MoCrO3S3 (Pm)

The starting structure is that of CrO3 (Ama2), with 1/2 of the Cr replaced by Mo and 1/2 of the O replaced by S in one ordered arrangement.

PBE+D3(BJ): plane-wave DFT (VASP), gave the structure
PET-OMAD-S+D3(BJ): machine-learned potential, relaxed for itself

Computing times, on virtual CPUs of a shared server
Method | k-points | One run
PBE+D3(BJ) (VASP) | 5×4×5 | 3.7 min on 1 CPU
TPSS (VASP) | 5×4×5 | 5.9 min on 2 CPUs
PET-OMAD-S+D3(BJ) | n/a | under 1 s on 1 CPU
One run is the wall time to compute the 8-atom cell from scratch, at fixed geometry with those k-points, plus any analysis of its bands, orbitals and charges, which differs between methods.

A machine-learned potential finds that this structure, once disturbed, distorts and gains at least 105 meV per atom. The properties listed below are for a state with no moment on Cr. The formation energy's elemental references include the S8 molecule.

Property | Method and value
Band gap (eV) | PBE+D3(BJ) gives 0.05
Formation energy (eV/atom) | PBE+D3(BJ) gives −1.002
Volume per atom (Å³) | PBE+D3(BJ) gives 20.59, PET-OMAD-S+D3(BJ) gives 18.81
Bulk modulus (GPa) | PET-OMAD-S+D3(BJ) gives 12

The PBE+D3(BJ) gap is so narrow that the bands may be crossed or inverted. Local-orbital vdW-DF2 in the program SIESTA disagrees on the volume per atom, giving 23.11 Å³.

At 0 K, PET-OMAD-S+D3(BJ) finds it unstable, with imaginary vibration in a supercell of 64 atoms (down to 43i cm⁻¹).

The crystal is monoclinic (Pm). Its primitive cell in JSON:
{"lattice_angstrom": [[5.5436, 0.0, -0.3903], [0.0, 6.0096, 0.0], [-2.9229, 0.0, 5.1512]], "species": ["O", "O", "O", "S", "S", "S", "Cr", "Mo"], "fractional": [[0.5727, 0.0, 0.7573], [0.0997, 0.7426, 0.0962], [0.0997, 0.2574, 0.0962], [0.4501, 0.5, 0.9093], [0.7984, 0.0, 0.3694], [0.7529, 0.5, 0.5478], [0.1014, 0.5, 0.9284], [0.8931, 0.0, 0.0635]]}